Crystal record: MnPtNi6 (P4/mmm)

This crystal was derived from FePtNi6 (P4/mmm; itself made from Ni3Fe by substitution) by replacing Fe by Mn.

How was it computed?
The geometry is from PBEsol (VASP, 500 eV cutoff) under symmetry constraints. Values from the machine-learned potential MACE-MPA-0 follow a separate relaxation.

Computing times, on virtual CPUs of a shared server
Method | k-points | One run
PBEsol (VASP) | 10×10×5 | 2.5 min on 4 CPUs
MACE-MPA-0 | n/a | under 1 s on 1 CPU
One run is the wall time to compute the 8-atom cell from scratch, at fixed geometry with those k-points, plus any analysis of its bands, orbitals and charges, which differs between methods.

The density of states is a broadened average over interpolated bands, and can be 20% or more from the value at the Fermi level itself. The formation energy's elemental references include antiferromagnetic fcc Mn. Bulk MnPtNi6 was computed with parallel spins. At its relaxed geometry under PBEsol, one antiparallel start ends within 15 meV per magnetic atom, so the true order is left open.

Where are the atoms?
data_MnPtNi6
_symmetry_space_group_name_H-M 'P4/mmm'
_symmetry_Int_Tables_number 123
_cell_length_a 3.554
_cell_length_b 3.554
_cell_length_c 7.118
_cell_angle_alpha 90
_cell_angle_beta 90
_cell_angle_gamma 90
loop_
_atom_site_label
_atom_site_fract_x
_atom_site_fract_y
_atom_site_fract_z
Mn1 0 0 0
Ni1 0.5 0.5 0
Ni2 0 0.5 0.2424
Ni3 0.5 0.5 0.5
Pt1 0 0 0.5

What does the calculation predict?
Property | PBEsol | MACE-MPA-0
Formation energy (eV/atom) | −0.057 | −0.078
Spin moment per atom (μB) | 0.82 | n/a
Volume per atom (Å³) | 11.24 | 11.82
Bulk modulus (GPa) | n/a | 196
Density of states at E_F (states/eV per atom) | 1.56 | n/a

It has no band gap in PBEsol, and the states at the Fermi level are mainly Ni d.

What is known of its stability?
At 0 K, MACE-MPA-0 finds no imaginary vibration in a supercell of 32 atoms.